WRuCoAl (Pmmm)

This crystal was modelled from TaRuCoCu (Pmmm) by replacing Cu by Al, then replacing Ta by W.

We optimised the atoms and lattice with plane-wave PBEsol in VASP, keeping the symmetry. For comparison we relaxed it with the hybrid HSE06 (our DFT code).

Computing times, on virtual CPUs of a shared AMD EPYC server
Method | k-points | One run
PBEsol (VASP) | 11×8×8 | not given
r2SCAN (our DFT code) | 11×8×8 | 35 s on 1 CPU
HSE06 (our DFT code) | 9×7×7 | 37 s on 4 CPUs
HSEsol (our DFT code) | 9×7×7 | 40 s on 4 CPUs
PBEsol+DMFT (w2dynamics) | 16×12×12 | not given
One run is the wall time to compute the 4-atom cell from scratch, at fixed geometry with those k-points, plus any analysis of its bands, orbitals and charges, which differs between methods. DMFT's k-points and times are for primitive cells, which can have fewer atoms, and one run covers its bands and all the iterations of its loop.

The anisotropy is the energy with the spins across an axis, as a mean over such directions, less that with them along it. Here that axis is the orthorhombic axis of 4.27 Å. It is the spin-orbit part alone, with no dipolar or shape energy, for a perfectly ordered crystal at 0 K, from the magnetic force theorem on a finer k-mesh than the one listed (in the first method, 22×15×15). In tests on 17 metals, PBEsol gave the measured sign for 16, but came within a factor of two for only 10. HSE06 tends to make a metal's bands too wide and its moments too large, so a GGA is often nearer to measurement. Bulk WRuCoAl was computed with parallel spins. At its relaxed geometry under PBEsol, the lower of two antiparallel starts ends about 35 meV per magnetic atom higher, and no other order was tried.

Property | PBEsol | HSE06
Formation energy (eV/atom) | −0.175 | −0.343
Spin moment per atom (μB) | 0.41 | 0.46
Volume per atom (Å³) | 13.35 | 13.60
Magnetocrystalline anisotropy (positive for an easy axis), in meV/atom | 0.343 | n/a

It has no band gap in PBEsol, and the states at the Fermi level are mainly W d, Co d and Ru d. It has none in HSE06 or HSEsol either. In our DFT code, PBEsol gives a magnetocrystalline anisotropy (positive for an easy axis) of 0.278 meV/atom. r2SCAN in our DFT code disagrees on the magnetocrystalline anisotropy (positive for an easy axis), giving 0.164 meV/atom. LDA in our DFT code disagrees on the magnetocrystalline anisotropy (positive for an easy axis), giving 0.206 meV/atom. Dynamical mean-field theory (PBEsol+DMFT in w2dynamics; U = 7.3 eV and J = 0.88 eV on Co d; U = 4.7 eV and J = 0.62 eV on Ru d) describes the paramagnet at 600 K. Such results depend on U and J. The paramagnet is a metal whose quasiparticles are damped, so its mass enhancement is rough. It has a mass enhancement of 2.0 and unscreened d moments of up to 0.8 μB.

At 0 K, PBEsol finds no imaginary vibration at the zone centre, though the machine-learned potential PET-OMat-S finds a vibration that is very soft or unstable.

The crystal is orthorhombic (Pmmm). Its primitive cell in extended XYZ format, in Å:
4
Lattice="2.9656 0 0 0 4.267 0 0 0 4.2206" pbc="T T T"
Co 1.483 0 2.11
Al 0 2.133 2.11
Ru 1.483 2.133 0
W 0 0 0